WV2SiC4 (P3m1)

This crystal was built from NbMo2SiC4 (P3m1; itself made from SiC by substitution) by replacing Mo by V, then replacing Nb by W.

Structure relaxed by r2SCAN in our DFT code. Relaxed separately: the hybrid HSE06 (our DFT code), PBEsol (our DFT code) and the machine-learned potential PET-OMAD-S.

Computing times, on virtual CPUs of a shared AMD EPYC server
Method | k-points | One run
r2SCAN (our DFT code) | 13×13×4 | 48 s on 1 CPU
r2SCAN (GPAW) | 13×13×4 | not given
PBEsol (our DFT code) | 13×13×4 | 24 s on 1 CPU
rSCAN (GPAW) | 13×13×4 | not given
mBEEF (VASP) | 13×13×4 | not given
HSE06 (our DFT code) | 11×11×3 | 33 s on 4 CPUs
PET-OMAD-S | n/a | under 1 s on 1 CPU
One run is the wall time to compute the 8-atom cell from scratch, at fixed geometry with those k-points, plus any analysis of its bands, orbitals and charges, which differs between methods.

The formation energy's elemental references include diamond-cubic C. HSE06 tends to make a metal's bands too wide and its moments too large, so a GGA is often nearer to measurement. The density of states is a broadened average over interpolated bands, and can be 20% or more from the value at the Fermi level itself.

The crystal is trigonal (P3m1). Its primitive cell in POSCAR format:
WV2SiC4
1.0
3.1394 0 0
-1.5697 2.7188 0
0 0 10.701
C Si W V
4 1 1 2
Direct
0 0 0.74
0.6667 0.3333 0.2499
0.3333 0.6667 0.4962
0.3333 0.6667 0.0197
0.3333 0.6667 0.198
0 0 0.926
0.6667 0.3333 0.4391
0.3333 0.6667 0.6831

Property | r2SCAN | HSE06 | PBEsol | PET-OMAD-S
Formation energy (eV/atom) | 0.065 | 0.143 | 0.182 | 0.178
Volume per atom (Å³) | 11.42 | 11.24 | 11.27 | 11.33
Bulk modulus (GPa) | n/a | 238 | 227 | 219
Density of states at E_F (states/eV per atom) | 0.54 | 0.34 | 0.58 | n/a
Shear modulus (GPa) | n/a | 83 | 75 | 66
Debye temperature from elasticity (K) | n/a | 526 | 502 | 469
Highest phonon at Γ (cm⁻¹) | 762 | 796 | 755 | 753

It has no band gap in r2SCAN, and the states at the Fermi level are mainly V d and W d. It has none in HSE06 either.

At 0 K, r2SCAN finds no imaginary vibration at the zone centre. In r2SCAN it is unstable against its elements.